Relaxed structures: In5GaSb6

Biaxial strain was applied to In5GaSb6 in the (010) plane. Positive strain is tensile. The atoms and the rest of the lattice relaxed, so that the only stress is the imposed one.

In5GaSb6 (C222), relaxed in rMS-RPBEl (VASP):
{"group": "C222", "cell": {"a": 6.527, "b": 19.57, "c": 6.521}, "sites": [["Ga", "2b", 0, 0.5, 0], ["In", "2d", 0, 0, 0.5], ["In", "4g", 0, 0.1663, 0], ["In", "4h", 0, 0.3365, 0.5], ["Sb", "4k", 0.25, 0.25, 0.7447], ["Sb", "8l", 0.2413, 0.4204, 0.2388]]}

In5GaSb6 (C222), +1% biaxial strain in the (010) plane, relaxed in r2SCAN (VASP):
{"group": "C222", "cell": {"a": 6.552, "b": 19.249, "c": 6.555}, "sites": [["Ga", "2b", 0, 0.5, 0], ["In", "2d", 0, 0, 0.5], ["In", "4g", 0, 0.1659, 0], ["In", "4h", 0, 0.3363, 0.5], ["Sb", "4k", 0.25, 0.25, 0.7454], ["Sb", "8l", 0.2406, 0.4205, 0.2388]]}

In5GaSb6 (C222), +1% biaxial strain in the (010) plane, relaxed in PBEsol (VASP):
{"group": "C222", "cell": {"a": 6.518, "b": 19.126, "c": 6.523}, "sites": [["Ga", "2b", 0, 0.5, 0], ["In", "2d", 0, 0, 0.5], ["In", "4g", 0, 0.1661, 0], ["In", "4h", 0, 0.3364, 0.5], ["Sb", "4k", 0.25, 0.25, 0.7452], ["Sb", "8l", 0.2409, 0.4205, 0.2388]]}

In5GaSb6 (C222), +1% biaxial strain in the (010) plane, relaxed in rMS-RPBEl (VASP):
{"group": "C222", "cell": {"a": 6.592, "b": 19.362, "c": 6.586}, "sites": [["Ga", "2b", 0, 0.5, 0], ["In", "2d", 0, 0, 0.5], ["In", "4g", 0, 0.1665, 0], ["In", "4h", 0, 0.337, 0.5], ["Sb", "4k", 0.25, 0.25, 0.7442], ["Sb", "8l", 0.2416, 0.4204, 0.2386]]}

In5GaSb6 (C222), +2% biaxial strain in the (010) plane, relaxed in r2SCAN (VASP):
{"group": "C222", "cell": {"a": 6.617, "b": 19.045, "c": 6.62}, "sites": [["Ga", "2b", 0, 0.5, 0], ["In", "2d", 0, 0, 0.5], ["In", "4g", 0, 0.1659, 0], ["In", "4h", 0, 0.3363, 0.5], ["Sb", "4k", 0.25, 0.25, 0.7456], ["Sb", "8l", 0.2406, 0.4205, 0.239]]}

In5GaSb6 (C222), +2% biaxial strain in the (010) plane, relaxed in PBEsol (VASP):
{"group": "C222", "cell": {"a": 6.583, "b": 18.915, "c": 6.587}, "sites": [["Ga", "2b", 0, 0.5, 0], ["In", "2d", 0, 0, 0.5], ["In", "4g", 0, 0.166, 0], ["In", "4h", 0, 0.3364, 0.5], ["Sb", "4k", 0.25, 0.25, 0.7454], ["Sb", "8l", 0.2409, 0.4205, 0.239]]}

In5GaSb6 (C222), +2% biaxial strain in the (010) plane, relaxed in rMS-RPBEl (VASP):
{"group": "C222", "cell": {"a": 6.658, "b": 19.177, "c": 6.651}, "sites": [["Ga", "2b", 0, 0.5, 0], ["In", "2d", 0, 0, 0.5], ["In", "4g", 0, 0.1665, 0], ["In", "4h", 0, 0.3371, 0.5], ["Sb", "4k", 0.25, 0.25, 0.7443], ["Sb", "8l", 0.2416, 0.4204, 0.2387]]}

In5GaSb6 (C222), +3% biaxial strain in the (010) plane, relaxed in r2SCAN (VASP):
{"group": "C222", "cell": {"a": 6.681, "b": 18.839, "c": 6.685}, "sites": [["Ga", "2b", 0, 0.5, 0], ["In", "2d", 0, 0, 0.5], ["In", "4g", 0, 0.1658, 0], ["In", "4h", 0, 0.3362, 0.5], ["Sb", "4k", 0.25, 0.25, 0.7457], ["Sb", "8l", 0.2406, 0.4205, 0.2391]]}

In5GaSb6 (C222), +3% biaxial strain in the (010) plane, relaxed in PBEsol (VASP):
{"group": "C222", "cell": {"a": 6.647, "b": 18.7, "c": 6.652}, "sites": [["Ga", "2b", 0, 0.5, 0], ["In", "2d", 0, 0, 0.5], ["In", "4g", 0, 0.1659, 0], ["In", "4h", 0, 0.3363, 0.5], ["Sb", "4k", 0.25, 0.25, 0.7456], ["Sb", "8l", 0.2409, 0.4205, 0.2391]]}

In5GaSb6 (C222), +3% biaxial strain in the (010) plane, relaxed in rMS-RPBEl (VASP):
{"group": "C222", "cell": {"a": 6.723, "b": 18.984, "c": 6.716}, "sites": [["Ga", "2b", 0, 0.5, 0], ["In", "2d", 0, 0, 0.5], ["In", "4g", 0, 0.1664, 0], ["In", "4h", 0, 0.3368, 0.5], ["Sb", "4k", 0.25, 0.25, 0.7449], ["Sb", "8l", 0.2414, 0.4204, 0.239]]}

In5GaSb6 (C222), +3% biaxial strain in the (010) plane, other dimensions held, relaxed in r2SCAN (VASP):
{"group": "C222", "cell": {"a": 6.681, "b": 19.448, "c": 6.685}, "sites": [["Ga", "2b", 0, 0.5, 0], ["In", "2d", 0, 0, 0.5], ["In", "4g", 0, 0.1657, 0], ["In", "4h", 0, 0.336, 0.5], ["Sb", "4k", 0.25, 0.25, 0.7461], ["Sb", "8l", 0.2406, 0.4204, 0.2394]]}

In5GaSb6 (C222), +3% biaxial strain in the (010) plane, other dimensions held, relaxed in PBEsol (VASP):
{"group": "C222", "cell": {"a": 6.647, "b": 19.347, "c": 6.652}, "sites": [["Ga", "2b", 0, 0.5, 0], ["In", "2d", 0, 0, 0.5], ["In", "4g", 0, 0.1658, 0], ["In", "4h", 0, 0.336, 0.5], ["Sb", "4k", 0.25, 0.25, 0.7461], ["Sb", "8l", 0.2408, 0.4203, 0.2395]]}

In5GaSb6 (C222), +3% biaxial strain in the (010) plane, other dimensions held, relaxed in rMS-RPBEl (VASP):
{"group": "C222", "cell": {"a": 6.723, "b": 19.57, "c": 6.716}, "sites": [["Ga", "2b", 0, 0.5, 0], ["In", "2d", 0, 0, 0.5], ["In", "4g", 0, 0.1664, 0], ["In", "4h", 0, 0.3367, 0.5], ["Sb", "4k", 0.25, 0.25, 0.7449], ["Sb", "8l", 0.2415, 0.4203, 0.2392]]}
